Tetragonal Ni2Ag3 from first principles

This crystal was derived from Ni2Cu3 (Immm; itself made from Cu by substitution) by replacing Cu by Ag.

How was it computed?
We optimised the atoms and lattice with plane-wave r2SCAN in our DFT code, keeping the symmetry. We then ran AM05+SOC (VASP) on the result. For comparison we relaxed it with PBEsol (our DFT code).

Computing times, on virtual CPUs of a shared AMD EPYC server
Method | k-points | One run
r2SCAN (our DFT code) | 15×15×15 | 3.5 min on 2 CPUs
PBEsol (our DFT code) | 15×15×15 | 2.4 min on 1 CPU
AM05+SOC (VASP) | 15×15×15 | not given
MVS (VASP) | 15×15×15 | not given
r2SCAN (our DFT code, second run) | 15×15×15 | 68 s on 2 CPUs
HSE06 (our DFT code) | 12×12×12 | 1.7 min on 16 CPUs
PBEsol+DMFT (w2dynamics) | 12×12×12 | not given
One run is the wall time to compute the 5-atom cell from scratch, at fixed geometry with those k-points, plus any analysis of its bands, orbitals and charges, which differs between methods. DMFT's k-points and times are for primitive cells, which can have fewer atoms, and one run covers its bands and all the iterations of its loop.

The cell's proportions changed by 82% as it relaxed. r2SCAN tends to overstate a metal's moments. Bulk Ni2Ag3 was computed with parallel spins. At its relaxed geometry under PBEsol, one antiparallel start ends within 15 meV per magnetic atom, so the true order is left open. That test may not hold for r2SCAN, which finds much larger moments.

Where are the atoms?
data_Ni2Ag3
_symmetry_space_group_name_H-M 'I4/mmm'
_symmetry_Int_Tables_number 139
_cell_length_a 2.824
_cell_length_b 2.824
_cell_length_c 18.259
_cell_angle_alpha 90
_cell_angle_beta 90
_cell_angle_gamma 90
loop_
_atom_site_label
_atom_site_fract_x
_atom_site_fract_y
_atom_site_fract_z
Ni1 0 0 0.2157
Ag1 0 0 0.3834
Ag2 0 0 0

What does the calculation predict?
Formation energy (eV/atom): r2SCAN gives 0.146, PBEsol gives 0.128
Spin moment per atom (μB): r2SCAN gives 0.24, PBEsol gives 0.19, AM05+SOC gives 0.19
Volume per atom (Å³): r2SCAN gives 14.56, PBEsol gives 14.14
Bulk modulus (GPa): r2SCAN gives 127, PBEsol gives 144

It has no band gap in r2SCAN, and the states at the Fermi level are mainly Ni d. Dynamical mean-field theory (PBEsol+DMFT in w2dynamics; U = 8.5 eV and J = 0.93 eV on Ni d) describes the paramagnet at 600 K. Such results depend on U and J. The paramagnet is a Fermi liquid. It has a mass enhancement of 2.4 and no large unscreened d moment.

What is known of its stability?
At 0 K, PBEsol finds no imaginary vibration at the zone centre, though the machine-learned potential SevenNet-l3i5 finds it unstable, with imaginary vibration in a supercell of 80 atoms (down to 34i cm⁻¹). In r2SCAN it is unstable against its elements.